Relaxed structures: NiSe2

In NiSe2, one Ni atom in 8 was replaced by Fe, Sn or Pt. All runs used one cell of 24 atoms, in which the atoms and the lattice relaxed.

NiSe2 (I41/amd), relaxed in PBEsol:
{"group": "I4_1/amd", "origin": 2, "cell": {"a": 6.876, "c": 9.705}, "sites": [["Ni", "8c", 0, 0, 0], ["Se", "16h", 0, 0.0157, 0.7575]]}

NiSe2 (I41/amd), relaxed in HSE06:
{"group": "I4_1/amd", "origin": 2, "cell": {"a": 6.977, "c": 9.868}, "sites": [["Ni", "8c", 0, 0, 0], ["Se", "16h", 0, 0.0211, 0.7605]]}

NiSe2 (I41/amd), relaxed in HSE03:
{"group": "I4_1/amd", "origin": 2, "cell": {"a": 6.977, "c": 9.868}, "sites": [["Ni", "8c", 0, 0, 0], ["Se", "16h", 0, 0.0206, 0.7603]]}

Fe substituting for Ni in NiSe2 (I41/amd), 1 in 8, spin-polarized, relaxed in PBEsol:
{"group": "P2/m", "cell": {"a": 6.839, "b": 6.92, "c": 9.7, "beta": 90.47}, "sites": [["Fe", "1d", 0.5, 0, 0], ["Ni", "1a", 0, 0, 0], ["Ni", "1f", 0, 0.5, 0.5], ["Ni", "1h", 0.5, 0.5, 0.5], ["Ni", "4o", 0.2515, 0.2523, 0.7512], ["Se", "2m", 0.0209, 0, 0.7591], ["Se", "2m", 0.4851, 0, 0.7582], ["Se", "2n", 0.0151, 0.5, 0.7418], ["Se", "2n", 0.4882, 0.5, 0.744], ["Se", "4o", 0.25, 0.2678, 0.5081], ["Se", "4o", 0.2524, 0.2353, 0.9944]]}

Fe substituting for Ni in NiSe2 (I41/amd), 1 in 8, spin-polarized, relaxed in r2SCAN (doubtful):
{"group": "P2/m", "cell": {"a": 6.967, "b": 7.01, "c": 9.874, "beta": 90.54}, "sites": [["Fe", "1d", 0.5, 0, 0], ["Ni", "1a", 0, 0, 0], ["Ni", "1f", 0, 0.5, 0.5], ["Ni", "1h", 0.5, 0.5, 0.5], ["Ni", "4o", 0.2508, 0.2503, 0.75], ["Se", "2m", 0.0211, 0, 0.7596], ["Se", "2m", 0.4829, 0, 0.7554], ["Se", "2n", 0.0199, 0.5, 0.7399], ["Se", "2n", 0.4826, 0.5, 0.7406], ["Se", "4o", 0.2476, 0.2353, 0.9914], ["Se", "4o", 0.2498, 0.27, 0.5094]]}

Fe substituting for Ni in NiSe2 (I41/amd), 1 in 8, spin-polarized, relaxed in HSE06:
{"group": "P2/m", "cell": {"a": 6.934, "b": 6.993, "c": 9.912, "beta": 90.03}, "sites": [["Fe", "1g", 0.5, 0, 0.5], ["Ni", "1b", 0, 0.5, 0], ["Ni", "1c", 0, 0, 0.5], ["Ni", "1e", 0.5, 0.5, 0], ["Ni", "4o", 0.2507, 0.2517, 0.7503], ["Se", "2m", 0.0255, 0, 0.7374], ["Se", "2m", 0.4783, 0, 0.7417], ["Se", "2n", 0.018, 0.5, 0.7621], ["Se", "2n", 0.4831, 0.5, 0.761], ["Se", "4o", 0.249, 0.2354, 0.5119], ["Se", "4o", 0.2492, 0.2713, 0.9892]]}

Sn substituting for Ni in NiSe2 (I41/amd), 1 in 8, relaxed in PBEsol:
{"group": "P2/m", "cell": {"a": 7.118, "b": 6.951, "c": 9.78, "beta": 92.54}, "sites": [["Ni", "1d", 0.5, 0, 0], ["Ni", "1f", 0, 0.5, 0.5], ["Ni", "1h", 0.5, 0.5, 0.5], ["Ni", "4o", 0.2575, 0.2516, 0.7456], ["Se", "2m", 0.0295, 0, 0.7256], ["Se", "2m", 0.4798, 0, 0.7586], ["Se", "2n", 0.0317, 0.5, 0.7396], ["Se", "2n", 0.4838, 0.5, 0.7395], ["Se", "4o", 0.2512, 0.2752, 0.5054], ["Se", "4o", 0.2787, 0.2555, 0.9896], ["Sn", "1a", 0, 0, 0]]}

Sn substituting for Ni in NiSe2 (I41/amd), 1 in 8, relaxed in r2SCAN:
{"group": "P2/m", "cell": {"a": 7.195, "b": 7.04, "c": 9.945, "beta": 91.93}, "sites": [["Ni", "1d", 0.5, 0, 0], ["Ni", "1f", 0, 0.5, 0.5], ["Ni", "1h", 0.5, 0.5, 0.5], ["Ni", "4o", 0.257, 0.252, 0.7454], ["Se", "2m", 0.0306, 0, 0.73], ["Se", "2m", 0.4782, 0, 0.7601], ["Se", "2n", 0.0322, 0.5, 0.7377], ["Se", "2n", 0.4819, 0.5, 0.7374], ["Se", "4o", 0.2518, 0.2759, 0.5074], ["Se", "4o", 0.2758, 0.2509, 0.9877], ["Sn", "1a", 0, 0, 0]]}

Sn substituting for Ni in NiSe2 (I41/amd), 1 in 8, relaxed in HSE06:
{"group": "P2/m", "cell": {"a": 7.173, "b": 7.033, "c": 9.944, "beta": 91.7}, "sites": [["Ni", "1d", 0.5, 0, 0], ["Ni", "1f", 0, 0.5, 0.5], ["Ni", "1h", 0.5, 0.5, 0.5], ["Ni", "4o", 0.2571, 0.2522, 0.7456], ["Se", "2m", 0.0332, 0, 0.7308], ["Se", "2m", 0.4764, 0, 0.7613], ["Se", "2n", 0.0337, 0.5, 0.7366], ["Se", "2n", 0.4805, 0.5, 0.7367], ["Se", "4o", 0.2516, 0.277, 0.5089], ["Se", "4o", 0.2764, 0.2497, 0.9867], ["Sn", "1a", 0, 0, 0]]}

Pt substituting for Ni in NiSe2 (I41/amd), 1 in 8, relaxed in PBEsol:
{"group": "P2/m", "cell": {"a": 7.014, "b": 6.897, "c": 9.813, "beta": 91.5}, "sites": [["Ni", "1d", 0.5, 0, 0], ["Ni", "1f", 0, 0.5, 0.5], ["Ni", "1h", 0.5, 0.5, 0.5], ["Ni", "4o", 0.2543, 0.2512, 0.7467], ["Pt", "1a", 0, 0, 0], ["Se", "2m", 0.0235, 0, 0.7471], ["Se", "2m", 0.4816, 0, 0.7597], ["Se", "2n", 0.0239, 0.5, 0.7396], ["Se", "2n", 0.484, 0.5, 0.7386], ["Se", "4o", 0.2505, 0.2702, 0.5071], ["Se", "4o", 0.2613, 0.2412, 0.9882]]}

Pt substituting for Ni in NiSe2 (I41/amd), 1 in 8, relaxed in r2SCAN:
{"group": "P2/m", "cell": {"a": 7.105, "b": 6.986, "c": 9.958, "beta": 91.23}, "sites": [["Ni", "1d", 0.5, 0, 0], ["Ni", "1f", 0, 0.5, 0.5], ["Ni", "1h", 0.5, 0.5, 0.5], ["Ni", "4o", 0.2539, 0.2514, 0.7472], ["Pt", "1a", 0, 0, 0], ["Se", "2m", 0.0255, 0, 0.7498], ["Se", "2m", 0.4791, 0, 0.7611], ["Se", "2n", 0.0251, 0.5, 0.7384], ["Se", "2n", 0.4817, 0.5, 0.7373], ["Se", "4o", 0.2507, 0.2722, 0.509], ["Se", "4o", 0.2603, 0.238, 0.9873]]}

Pt substituting for Ni in NiSe2 (I41/amd), 1 in 8, relaxed in HSE06:
{"group": "P2/m", "cell": {"a": 7.093, "b": 6.986, "c": 9.953, "beta": 91.13}, "sites": [["Ni", "1d", 0.5, 0, 0], ["Ni", "1f", 0, 0.5, 0.5], ["Ni", "1h", 0.5, 0.5, 0.5], ["Ni", "4o", 0.2539, 0.2514, 0.7473], ["Pt", "1a", 0, 0, 0], ["Se", "2m", 0.0281, 0, 0.7509], ["Se", "2m", 0.477, 0, 0.7621], ["Se", "2n", 0.0268, 0.5, 0.7374], ["Se", "2n", 0.4798, 0.5, 0.7366], ["Se", "4o", 0.2507, 0.274, 0.5103], ["Se", "4o", 0.2607, 0.2359, 0.9862]]}
